Relaxed structures: BeCd3Te4

In BeCd3Te4, every Cd atom was replaced by Mn, Zn or Hg. Each began in the structure of BeCd3Te4, and the atoms and the lattice relaxed within its symmetry.

BeMn3Te4 (P3m1), spin-polarized, not the ground state, relaxed in PBEsol:
{"group": "P3m1", "cell": {"a": 4.238, "c": 14.447}, "sites": [["Be", "1b", "1/3", "2/3", 0.0003], ["Mn", "1b", "1/3", "2/3", 0.5037], ["Mn", "1c", "2/3", "1/3", 0.2436], ["Mn", "1c", "2/3", "1/3", 0.7644], ["Te", "1b", "1/3", "2/3", 0.1693], ["Te", "1b", "1/3", "2/3", 0.6894], ["Te", "1c", "2/3", "1/3", 0.429], ["Te", "1c", "2/3", "1/3", 0.9504]]}

BeHg3Te4 (P3m1), relaxed in PBEsol:
{"group": "P3m1", "cell": {"a": 4.427, "c": 14.751}, "sites": [["Be", "1b", "1/3", "2/3", 0], ["Hg", "1b", "1/3", "2/3", 0.5029], ["Hg", "1c", "2/3", "1/3", 0.2402], ["Hg", "1c", "2/3", "1/3", 0.7668], ["Te", "1b", "1/3", "2/3", 0.1646], ["Te", "1b", "1/3", "2/3", 0.6913], ["Te", "1c", "2/3", "1/3", 0.4282], ["Te", "1c", "2/3", "1/3", 0.9559]]}

BeMn3Te4 (P3m1), held on the lattice of BeCd3Te4, spin-polarized, relaxed in r2SCAN:
{"group": "P3m1", "cell": {"a": 4.459, "c": 14.897}, "sites": [["Be", "1b", "1/3", "2/3", 0.0031], ["Mn", "1b", "1/3", "2/3", 0.5015], ["Mn", "1c", "2/3", "1/3", 0.2412], ["Mn", "1c", "2/3", "1/3", 0.7619], ["Te", "1b", "1/3", "2/3", 0.1708], ["Te", "1b", "1/3", "2/3", 0.6904], ["Te", "1c", "2/3", "1/3", 0.43], ["Te", "1c", "2/3", "1/3", 0.951]]}

BeMn3Te4 (P3m1), held on the lattice of BeCd3Te4, spin-polarized, relaxed in PBEsol:
{"group": "P3m1", "cell": {"a": 4.412, "c": 14.74}, "sites": [["Be", "1b", "1/3", "2/3", 0.0022], ["Mn", "1b", "1/3", "2/3", 0.5016], ["Mn", "1c", "2/3", "1/3", 0.2416], ["Mn", "1c", "2/3", "1/3", 0.7619], ["Te", "1b", "1/3", "2/3", 0.1715], ["Te", "1b", "1/3", "2/3", 0.6905], ["Te", "1c", "2/3", "1/3", 0.4303], ["Te", "1c", "2/3", "1/3", 0.9504]]}
